Relaxed structures: Hf2TiO6

Hydrostatic pressure was applied to Hf2TiO6. The atoms and the lattice relaxed at each pressure.

Hf2TiO6 (Immm), at 2 GPa, relaxed in PBEsol:
{"group": "Immm", "cell": {"a": 3.517, "b": 4.95, "c": 10.444}, "sites": [["Hf", "4i", 0, 0, 0.3354], ["O", "4h", 0, 0.2604, 0.5], ["O", "8l", 0, 0.2459, 0.1622], ["Ti", "2a", 0, 0, 0]]}

Hf2TiO6 (Immm), at 4 GPa, relaxed in PBEsol:
{"group": "Immm", "cell": {"a": 3.509, "b": 4.938, "c": 10.418}, "sites": [["Hf", "4i", 0, 0, 0.3354], ["O", "4h", 0, 0.2606, 0.5], ["O", "8l", 0, 0.2458, 0.1622], ["Ti", "2a", 0, 0, 0]]}

Hf2TiO6 (Immm), at 8 GPa, relaxed in PBEsol:
{"group": "Immm", "cell": {"a": 3.493, "b": 4.916, "c": 10.369}, "sites": [["Hf", "4i", 0, 0, 0.3354], ["O", "4h", 0, 0.2609, 0.5], ["O", "8l", 0, 0.2457, 0.1621], ["Ti", "2a", 0, 0, 0]]}
